Computed properties of NaLiMn3O6 (C2)

The starting structure is that of Li2Mn3O6 (C2/m), with half of the Li replaced by Na in one ordered arrangement.

PBEsol: plane-wave DFT (VASP), gave the structure
PBE+U: local-orbital DFT (SIESTA; U = 4 eV on Mn 3d), at the PBEsol geometry
CHGNet 0.3.0: machine-learned potential, relaxed for itself

Computing times, on virtual CPUs of a shared server
Method | k-points | One run
PBEsol (VASP) | 6×6×5 | not given
PBE+U (SIESTA) | 6×6×5 | 3.4 min on 4 CPUs
CHGNet 0.3.0 | n/a | under 1 s on 1 CPU
One run is the wall time to compute the 11-atom cell from scratch, at fixed geometry with those k-points, plus any analysis of its bands, orbitals and charges, which differs between methods.

The formation energy's elemental references include antiferromagnetic fcc Mn. Bulk NaLiMn3O6 was computed with one antiparallel order, which can lower its symmetry. At its relaxed geometry under PBEsol, the parallel order ends about 85 meV per magnetic atom higher, and no other order was tried.

The crystal is monoclinic (C2). Its primitive cell in POSCAR format:
NaLiMn3O6
1.0
2.6532 -4.2119 0.0003
2.6532 4.2119 0.0003
-1.9216 0 5.146
Li O Na Mn
1 6 1 3
Direct
0.3225 0.6775 0.5
0.2426 0.2455 0.1853
0.7545 0.7574 0.8147
0.4546 0.1168 0.7996
0.53 0.8603 0.2125
0.1397 0.47 0.7875
0.8832 0.5454 0.2004
0.6703 0.3297 0.5
0.5003 0.4997 0
0.1688 0.8312 0
0.8335 0.1665 0

At 0 K, PBEsol finds no imaginary vibration at the zone centre, though CHGNet 0.3.0 finds it unstable, with imaginary vibration in a supercell of 44 atoms (down to 46i cm⁻¹).

Band gap (eV): PBEsol gives 0.24, PBE+U gives 0.98
Formation energy (eV/atom): PBEsol gives −1.814
Spin moment per atom (μB): PBEsol gives 0.45, PBE+U gives 0.45
Volume per atom (Å³): PBEsol gives 10.46, CHGNet 0.3.0 gives 11.28

The PBEsol gap is so narrow that the bands may be crossed or inverted.